Crystal record: LiCuIn2Te2Se2 (Fmm2)

LiCuIn2Te2Se2 was built from AgCuIn2Te4 (I-42m) by replacing Ag by Li, then replacing 50% of the Te by Se in an ordered pattern.

How was it computed?
HSE06: hybrid DFT (our DFT code), gave the structure
G0W0@HSE06: many-body GW (VASP), at the HSE06 geometry

Computing times, on virtual CPUs of a shared AMD EPYC server
Method | k-points | One run
HSE06 (our DFT code) | 4×4×4 | 91 s on 2 CPUs
r2SCAN (our DFT code) | 6×6×6 | 2.3 min on 1 CPU
SCAN (VASP) | 6×6×6 | not given
TASK (VASP) | 6×6×6 | not given
PBE0-1/3 (our DFT code) | 3×3×3 | 2 min on 1 CPU
G0W0@HSE06 (VASP) | 2×2×2 | not given
evGW@r2SCAN (VASP) | 2×2×2 | not given
One run is the wall time to compute the 8-atom cell from scratch, at fixed geometry with those k-points, plus any analysis of its bands, orbitals and charges, which differs between methods. Semilocal runs correct the energies, forces and stresses of HSE06 (our DFT code) and PBE0-1/3 (our DFT code) for a coarse k-mesh, and a single run's time leaves them out.

The G0W0@HSE06 gap is rough, as its basis and k-mesh aren't fully converged. Spin-orbit coupling is left out of the properties listed below, though the crystal holds Te.

Where are the atoms?
The crystal is orthorhombic (Fmm2). Its primitive cell in extended XYZ format, in Å:
8
Lattice="-3.0972 3.0972 6.1102 3.0972 -3.0972 6.1102 3.0046 3.0046 -6.1102" pbc="T T T"
Cu 0 0 6.01
Li 0 0 12.011
In 3.051 -0.046 3.159
In -0.046 3.051 3.159
Se 1.493 -1.493 4.721
Se -1.493 1.493 4.721
Te 1.523 1.523 1.441
Te 1.482 1.482 7.551

What is known of its stability?
At 0 K, HSE06 finds no imaginary vibration at the zone centre. Its HSE06 energy of mixing from LiCuIn2Te4 and LiCuIn2Se4 in the I-42m structure is +16 meV/atom.

What does the calculation predict?
Property | HSE06 | G0W0@HSE06
Band gap (eV) | 0.97 | 1.09
Formation energy (eV/atom) | −0.680 | n/a
Volume per atom (Å³) | 28.43 | n/a

In HSE06 the gap is direct. evGW@r2SCAN tends to overestimate gaps. The self-consistent evGW@r2SCAN in the program VASP gives a band gap of 0.85 eV. PBE0-1/3 typically makes a semiconductor's gap 1.1 eV too wide. The hybrid PBE0-1/3 in our DFT code disagrees on the band gap, giving 2.17 eV. PBEsol in our DFT code disagrees on the band gap, giving 0.06 eV.